Relaxed structures: Co3PtNi2

Films of Co3PtNi2 with (11-20) faces were cut to different thicknesses. Each has the bulk's composition, and bare surfaces. The in-plane lattice was held at the bulk's, and all atoms relaxed.

Co3PtNi2 (P3m1), spin-polarized, relaxed in r2SCAN:
{"group": "P3m1", "cell": {"a": 2.567, "c": 12.311}, "sites": [["Co", "1b", "1/3", "2/3", 0.6815], ["Co", "1c", "2/3", "1/3", 0.3203], ["Co", "1c", "2/3", "1/3", 0.8378], ["Ni", "1a", 0, 0, 0.9995], ["Ni", "1b", "1/3", "2/3", 0.1611], ["Pt", "1a", 0, 0, 0.4998]]}

The (11-20) surface of Co3PtNi2 (P3m1), 3.8 Å film, spin-polarized, relaxed in r2SCAN:
18
Lattice="12.3124 0 0 0 4.4459 0 0 0 15.5561" pbc="T T F"
Pt 6.153 2.255 6.373
Ni 10.279 0.74 6.658
Co 3.978 0.79 6.662
Ni 0.014 2.2 6.654
Co 2.031 3.643 6.689
Co 8.32 3.699 6.654
Pt 6.166 0.029 7.778
Co 1.973 1.39 7.778
Co 8.291 1.526 7.778
Co 4.061 3.024 7.778
Ni 10.316 2.989 7.778
Ni 12.297 4.4 7.778
Ni 10.279 0.74 8.898
Co 3.978 0.79 8.894
Ni 0.014 2.2 8.902
Co 2.031 3.643 8.867
Co 8.32 3.699 8.902
Pt 6.153 2.255 9.183

The (11-20) surface of Co3PtNi2 (P3m1), 3.8 Å film, spin-polarized, relaxed in PBEsol:
18
Lattice="12.1744 0 0 0 4.4273 0 0 0 15.5561" pbc="T T F"
Pt 6.091 2.22 6.396
Ni 0.015 2.199 6.649
Co 3.923 0.741 6.655
Ni 10.159 0.754 6.654
Co 2.012 3.662 6.677
Co 8.24 3.7 6.659
Pt 6.091 0.003 7.778
Co 1.973 1.417 7.778
Co 8.183 1.523 7.778
Co 3.978 2.969 7.778
Ni 10.201 2.973 7.778
Ni 0.002 4.409 7.778
Co 3.923 0.741 8.901
Ni 10.159 0.754 8.902
Ni 0.015 2.199 8.907
Co 2.012 3.662 8.879
Co 8.24 3.7 8.897
Pt 6.091 2.22 9.16

The (11-20) surface of Co3PtNi2 (P3m1), 5.1 Å film, spin-polarized, relaxed in r2SCAN:
24
Lattice="12.3124 0 0 0 4.4459 0 0 0 16.8342" pbc="T T F"
Pt 6.177 2.229 6.309
Co 3.981 0.767 6.714
Ni 10.278 0.761 6.711
Ni 0.01 2.229 6.735
Co 8.333 3.713 6.721
Co 2.011 3.635 6.788
Pt 6.149 0.006 7.662
Co 2.022 1.421 7.748
Co 8.276 1.531 7.699
Co 4.03 2.944 7.69
Ni 12.301 4.438 7.708
Ni 10.306 3 7.754
Co 4.03 0.721 9.144
Ni 10.306 0.777 9.08
Ni 12.301 2.215 9.126
Co 2.022 3.644 9.086
Co 8.276 3.754 9.135
Pt 6.149 2.229 9.172
Co 2.011 1.412 10.047
Ni 0.01 0.006 10.099
Co 8.333 1.49 10.113
Co 3.981 2.99 10.12
Ni 10.278 2.984 10.123
Pt 6.177 0.006 10.525

The (11-20) surface of Co3PtNi2 (P3m1), 5.1 Å film, spin-polarized, relaxed in PBEsol:
24
Lattice="12.1744 0 0 0 4.4273 0 0 0 16.8342" pbc="T T F"
Pt 6.082 2.223 6.355
Co 3.92 0.72 6.704
Ni 10.169 0.744 6.711
Ni 0.019 2.226 6.739
Co 8.245 3.699 6.716
Co 1.997 3.669 6.761
Pt 6.089 0.005 7.676
Co 8.206 1.511 7.721
Co 3.966 2.915 7.713
Ni 12.172 4.426 7.729
Co 1.997 1.44 7.765
Ni 10.184 2.986 7.755
Co 3.966 0.702 9.121
Ni 10.184 0.773 9.079
Ni 12.172 2.213 9.105
Co 1.997 3.653 9.069
Co 8.206 3.724 9.113
Pt 6.089 2.218 9.158
Ni 0.019 0.012 10.095
Co 1.997 1.455 10.073
Co 8.245 1.486 10.118
Co 3.92 2.934 10.13
Ni 10.169 2.957 10.123
Pt 6.082 0.009 10.48

The (11-20) surface of Co3PtNi2 (P3m1), 6.4 Å film, spin-polarized, relaxed in r2SCAN:
30
Lattice="12.3124 0 0 0 4.4459 0 0 0 18.1122" pbc="T T F"
Pt 6.177 2.23 6.33
Ni 10.302 0.739 6.728
Co 3.934 0.765 6.685
Ni 0.006 2.23 6.729
Co 8.357 3.699 6.699
Co 1.995 3.662 6.766
Pt 6.149 0.006 7.617
Co 8.325 1.492 7.748
Co 4.012 2.976 7.733
Ni 12.308 0.003 7.796
Co 1.98 1.443 7.809
Ni 10.319 2.983 7.791
Co 3.965 0.701 9.056
Ni 10.286 0.763 9.056
Ni 0.005 2.229 9.056
Pt 6.164 2.227 9.056
Co 2.055 3.689 9.056
Co 8.327 3.732 9.056
Ni 12.308 0.003 10.316
Co 1.98 1.443 10.303
Ni 10.319 2.983 10.321
Co 8.325 1.492 10.364
Co 4.012 2.976 10.379
Pt 6.149 0.006 10.495
Co 1.995 3.662 11.346
Ni 10.302 0.739 11.384
Co 3.934 0.765 11.427
Ni 0.006 2.23 11.383
Co 8.357 3.699 11.413
Pt 6.177 2.23 11.782

The (11-20) surface of Co3PtNi2 (P3m1), 6.4 Å film, spin-polarized, relaxed in PBEsol:
30
Lattice="12.1744 0 0 0 4.4273 0 0 0 18.1122" pbc="T T F"
Pt 6.091 2.215 6.342
Co 3.895 0.747 6.685
Ni 10.184 0.741 6.732
Ni 0.019 2.21 6.737
Co 8.261 3.684 6.7
Co 1.979 3.683 6.754
Pt 6.081 0 7.625
Co 3.944 2.954 7.73
Ni 0.005 0 7.805
Co 1.991 1.442 7.807
Co 8.218 1.495 7.756
Ni 10.195 2.968 7.794
Co 3.939 0.709 9.056
Ni 10.158 0.761 9.056
Ni 0.009 2.211 9.056
Pt 6.085 2.216 9.056
Co 2.032 3.666 9.056
Co 8.231 3.71 9.056
Ni 0.005 0 10.307
Co 1.991 1.442 10.305
Ni 10.195 2.968 10.318
Co 8.218 1.495 10.356
Co 3.944 2.954 10.383
Pt 6.081 0 10.487
Co 3.895 0.747 11.428
Ni 10.184 0.741 11.38
Ni 0.019 2.21 11.375
Co 1.979 3.683 11.358
Co 8.261 3.684 11.412
Pt 6.091 2.215 11.77

The (11-20) surface of Co3PtNi2 (P3m1), 7.7 Å film, spin-polarized, relaxed in r2SCAN:
36
Lattice="12.3124 0 0 0 4.4459 0 0 0 19.3903" pbc="T T F"
Pt 6.183 2.225 6.228
Co 3.944 0.779 6.711
Co 8.351 3.689 6.721
Ni 10.313 0.733 6.759
Ni 12.309 2.233 6.777
Co 1.991 3.681 6.816
Pt 6.148 0.001 7.583
Co 8.31 1.49 7.739
Co 4.02 2.971 7.699
Co 1.995 1.451 7.822
Ni 10.303 2.982 7.842
Ni 12.309 4.444 7.843
Pt 6.149 2.223 8.998
Co 3.97 0.702 9.105
Ni 10.299 0.758 9.077
Ni 0.008 2.233 9.092
Co 2.043 3.688 9.105
Co 8.323 3.729 9.117
Ni 0.008 0.01 10.298
Co 2.043 1.465 10.285
Co 8.323 1.506 10.273
Co 3.97 2.925 10.286
Ni 10.299 2.981 10.314
Pt 6.149 0 10.393
Ni 10.303 0.759 11.549
Ni 12.309 2.221 11.548
Co 1.995 3.674 11.568
Co 4.02 0.748 11.691
Co 8.31 3.713 11.651
Pt 6.148 2.224 11.807
Ni 12.309 0.01 12.613
Co 1.991 1.458 12.574
Ni 10.313 2.956 12.631
Co 8.351 1.466 12.67
Co 3.944 3.002 12.679
Pt 6.183 0.002 13.162

The (11-20) surface of Co3PtNi2 (P3m1), 7.7 Å film, spin-polarized, relaxed in PBEsol:
36
Lattice="12.1744 0 0 0 4.4273 0 0 0 19.3903" pbc="T T F"
Pt 6.099 2.215 6.287
Co 3.89 0.746 6.706
Co 8.274 3.68 6.722
Ni 10.202 0.725 6.756
Ni 0.009 2.216 6.778
Co 1.966 3.69 6.792
Pt 6.085 0.004 7.605
Co 8.223 1.491 7.74
Co 3.94 2.955 7.717
Co 1.984 1.441 7.825
Ni 10.192 2.963 7.851
Ni 0.003 4.426 7.859
Pt 6.083 2.219 9.003
Co 3.934 0.711 9.078
Ni 10.16 0.767 9.091
Ni 0.014 2.208 9.109
Co 2.029 3.663 9.092
Co 8.222 3.725 9.084
Co 2.029 1.449 10.298
Co 8.222 1.511 10.307
Co 3.934 2.924 10.313
Ni 10.16 2.981 10.299
Ni 0.014 4.422 10.281
Pt 6.083 0.006 10.387
Ni 10.192 0.749 11.54
Ni 0.003 2.212 11.531
Co 1.984 3.654 11.565
Co 3.94 0.742 11.673
Co 8.223 3.705 11.65
Pt 6.085 2.217 11.786
Ni 0.009 0.003 12.612
Co 1.966 1.477 12.599
Ni 10.202 2.939 12.635
Co 8.274 1.466 12.668
Co 3.89 2.96 12.684
Pt 6.099 0.002 13.103
